Relaxed structures: TiO2

A uniaxial stress strained TiO2 along [0001]. Positive strain is tensile. The atoms and the rest of the lattice relaxed, so that the only stress is the imposed one.

TiO2 (P3121), relaxed in WC (SIESTA):
{"group": "P3_121", "cell": {"a": 5.691, "c": 6.249}, "sites": [["O", "6c", 0.2108, 0.4216, 0.8334], ["Ti", "3a", 0, 0.5, "2/3"]]}

TiO2 (P3121), -1% uniaxial strain along [0001], relaxed in PBE (Quantum ESPRESSO):
{"group": "P3_121", "cell": {"a": 5.776, "c": 6.256}, "sites": [["O", "6c", 0.2096, 0.784, 0.4975], ["Ti", "3a", 0, 0.4983, "2/3"]]}

TiO2 (P3121), -1% uniaxial strain along [0001], relaxed in WC (SIESTA) (doubtful: the cells may differ in a second way, such as a distortion that only some of them made, so their differences needn't come from the stated change):
{"group": "P3_121", "cell": {"a": 5.397, "c": 6.191}, "sites": [["O", "6c", 0.1317, 0.7182, 0.4458], ["Ti", "3a", 0, 0.4627, "2/3"]]}

TiO2 (P3121), -0.5% uniaxial strain along [0001], relaxed in PBE (Quantum ESPRESSO):
{"group": "P3_121", "cell": {"a": 5.764, "c": 6.288}, "sites": [["O", "6c", 0.2098, 0.7841, 0.4976], ["Ti", "3a", 0, 0.4983, "2/3"]]}

TiO2 (P3121), -0.5% uniaxial strain along [0001], relaxed in WC (SIESTA):
{"group": "P3_121", "cell": {"a": 5.7, "c": 6.222}, "sites": [["O", "6c", 0.2029, 0.7813, 0.4938], ["Ti", "3a", 0, 0.496, "2/3"]]}

TiO2 (P3121), +0.5% uniaxial strain along [0001], relaxed in PBE (Quantum ESPRESSO):
{"group": "P3_121", "cell": {"a": 5.739, "c": 6.351}, "sites": [["O", "6c", 0.2102, 0.7845, 0.498], ["Ti", "3a", 0, 0.4986, "2/3"]]}

TiO2 (P3121), +0.5% uniaxial strain along [0001], relaxed in WC (SIESTA) (doubtful: the cells may differ in a second way, such as a distortion that only some of them made, so their differences needn't come from the stated change):
{"group": "P3_121", "cell": {"a": 5.402, "c": 6.285}, "sites": [["O", "6c", 0.1376, 0.723, 0.4502], ["Ti", "3a", 0, 0.466, "2/3"]]}

TiO2 (P3121), +1% uniaxial strain along [0001], relaxed in PBE (Quantum ESPRESSO):
{"group": "P3_121", "cell": {"a": 5.727, "c": 6.383}, "sites": [["O", "6c", 0.2104, 0.7846, 0.4981], ["Ti", "3a", 0, 0.4987, "2/3"]]}

TiO2 (P3121), +1% uniaxial strain along [0001], relaxed in WC (SIESTA):
{"group": "P3_121", "cell": {"a": 5.664, "c": 6.316}, "sites": [["O", "6c", 0.2066, 0.7849, 0.4968], ["Ti", "3a", 0, 0.4978, "2/3"]]}

TiO2 (P3121), +1% uniaxial strain along [0001], other dimensions held, relaxed in PBE (Quantum ESPRESSO):
{"group": "P3_121", "cell": {"a": 5.751, "c": 6.383}, "sites": [["O", "6c", 0.2123, 0.7848, 0.4989], ["Ti", "3a", 0, 0.4992, "2/3"]]}

TiO2 (P3121), +1% uniaxial strain along [0001], other dimensions held, relaxed in WC (SIESTA):
{"group": "P3_121", "cell": {"a": 5.69, "c": 6.316}, "sites": [["O", "6c", 0.2087, 0.7851, 0.4976], ["Ti", "3a", 0, 0.4984, "2/3"]]}
